Orthorhombic CuGaCl4 from first principles

This crystal was modelled from CuGaF4 (Cmmm; itself made from MnF2 by substitution) by replacing F by Cl.

How was it computed?
We optimised the atoms and lattice with plane-wave PBE+D3(BJ) in VASP, keeping the symmetry. We then ran the hybrid HSE06 (VASP) and r2SCAN+D4 (VASP) on the result.

Computing times, on virtual CPUs of a shared server
Method | k-points | One run
PBE+D3(BJ) (VASP) | 4×4×6 | 3.1 min on 1 CPU
r2SCAN+D4 (VASP) | 4×4×6 | 7.9 min on 1 CPU
HSE06 (VASP) | 2×2×4 | 8.9 min on 1 CPU
One run is the wall time to compute the 6-atom cell from scratch, at fixed geometry with those k-points, plus any analysis of its bands, orbitals and charges, which differs between methods.

A machine-learned potential finds that this structure, once disturbed, distorts and gains at least 9 meV per atom.

Where are the atoms?
The crystal is orthorhombic (Cmmm). Its primitive cell in fractional coordinates:
a, b, c = 5.939, 5.939, 3.565 Å; α, β, γ = 90°, 90°, 96.38°
Cl 0.3121 0.6879 0
Cl 0.7994 0.7994 0.5
Cl 0.6879 0.3121 0
Cl 0.2006 0.2006 0.5
Cu 0 0 0
Ga 0.5 0.5 0.5

Ga has 6 Cl at 2.37 to 2.44 Å; Cu has 6 Cl at 2.39 to 2.76 Å.

What does the calculation predict?
Property | Method and value
Band gap (eV) | PBE+D3(BJ) gives 0.14, HSE06 gives 1.43, r2SCAN+D4 gives 0.37
Formation energy (eV/atom) | PBE+D3(BJ) gives −0.862
Volume per atom (Å³) | PBE+D3(BJ) gives 20.83

The PBE+D3(BJ) gap is so narrow that the bands may be crossed or inverted.